Relaxed structures: Zr6RuSi2

In Zr6RuSi2, a fraction x of the Si atoms was replaced by In. Every composition used one cell of 9 atoms with 2 of these sites, and the atoms and the lattice relaxed.

Zr6RuSi2 (P-62m), relaxed in r2SCAN-L (VASP):
{"group": "P-62m", "cell": {"a": 7.552, "c": 3.599}, "sites": [["Ru", "1a", 0, 0, 0], ["Si", "2d", "1/3", "2/3", 0.5], ["Zr", "3f", 0, 0.4137, 0], ["Zr", "3g", 0, 0.741, 0.5]]}

Zr6RuSi2 (P-62m), relaxed in r2SCAN+SOC (our DFT code):
{"group": "P-62m", "cell": {"a": 7.582, "c": 3.56}, "sites": [["Ru", "1a", 0, 0, 0], ["Si", "2d", "1/3", "2/3", 0.5], ["Zr", "3f", 0, 0.4136, 0], ["Zr", "3g", 0, 0.7419, 0.5]]}

Zr6RuSi2 (P-62m), relaxed in BLYP (SIESTA):
{"group": "P-62m", "cell": {"a": 7.634, "c": 3.679}, "sites": [["Ru", "1a", 0, 0, 0], ["Si", "2d", "1/3", "2/3", 0.5], ["Zr", "3f", 0, 0.4157, 0], ["Zr", "3g", 0, 0.7413, 0.5]]}

Zr6RuInSi (P-6), relaxed in PBEsol (our DFT code):
{"group": "P-6", "cell": {"a": 7.784, "c": 3.46}, "sites": [["In", "1b", 0, 0, 0.5], ["Ru", "1e", "2/3", "1/3", 0], ["Si", "1d", "1/3", "2/3", 0.5], ["Zr", "3j", 0.0877, 0.3643, 0], ["Zr", "3k", 0.4121, 0.3358, 0.5]]}

Zr6RuInSi (P-6), relaxed in LDA (VASP):
{"group": "P-6", "cell": {"a": 7.724, "c": 3.437}, "sites": [["In", "1b", 0, 0, 0.5], ["Ru", "1e", "2/3", "1/3", 0], ["Si", "1d", "1/3", "2/3", 0.5], ["Zr", "3j", 0.0877, 0.3631, 0], ["Zr", "3k", 0.4117, 0.336, 0.5]]}

Zr6RuInSi (P-6), relaxed in r2SCAN-L (VASP):
{"group": "P-6", "cell": {"a": 7.877, "c": 3.503}, "sites": [["In", "1b", 0, 0, 0.5], ["Ru", "1e", "2/3", "1/3", 0], ["Si", "1d", "1/3", "2/3", 0.5], ["Zr", "3j", 0.089, 0.3665, 0], ["Zr", "3k", 0.4123, 0.3352, 0.5]]}

Zr6RuInSi (P-6), relaxed in r2SCAN+SOC (our DFT code):
{"group": "P-6", "cell": {"a": 7.861, "c": 3.508}, "sites": [["In", "1b", 0, 0, 0.5], ["Ru", "1e", "2/3", "1/3", 0], ["Si", "1d", "1/3", "2/3", 0.5], ["Zr", "3j", 0.089, 0.3654, 0], ["Zr", "3k", 0.4139, 0.3354, 0.5]]}

Zr6RuInSi (P-6), relaxed in HSE06 (our DFT code):
{"group": "P-6", "cell": {"a": 7.868, "c": 3.482}, "sites": [["In", "1b", 0, 0, 0.5], ["Ru", "1e", "2/3", "1/3", 0], ["Si", "1d", "1/3", "2/3", 0.5], ["Zr", "3j", 0.0885, 0.3669, 0], ["Zr", "3k", 0.4144, 0.3346, 0.5]]}

Zr6RuInSi (P-6), relaxed in BLYP (SIESTA):
{"group": "P-6", "cell": {"a": 7.976, "c": 3.571}, "sites": [["In", "1b", 0, 0, 0.5], ["Ru", "1e", "2/3", "1/3", 0], ["Si", "1d", "1/3", "2/3", 0.5], ["Zr", "3j", 0.0907, 0.3678, 0], ["Zr", "3k", 0.4139, 0.3366, 0.5]]}

Zr6RuIn2 (P-62m), relaxed in r2SCAN-L (VASP):
{"group": "P-62m", "cell": {"a": 8.209, "c": 3.392}, "sites": [["In", "2d", "1/3", "2/3", 0.5], ["Ru", "1a", 0, 0, 0], ["Zr", "3f", 0, 0.3902, 0], ["Zr", "3g", 0, 0.7474, 0.5]]}

Zr6RuIn2 (P-62m), relaxed in r2SCAN+SOC (our DFT code):
{"group": "P-62m", "cell": {"a": 8.19, "c": 3.4}, "sites": [["In", "2d", "1/3", "2/3", 0.5], ["Ru", "1a", 0, 0, 0], ["Zr", "3f", 0, 0.391, 0], ["Zr", "3g", 0, 0.7495, 0.5]]}

Zr6RuIn2 (P-62m), relaxed in BLYP (SIESTA):
{"group": "P-62m", "cell": {"a": 8.321, "c": 3.449}, "sites": [["In", "2d", "1/3", "2/3", 0.5], ["Ru", "1a", 0, 0, 0], ["Zr", "3f", 0, 0.3889, 0], ["Zr", "3g", 0, 0.7494, 0.5]]}
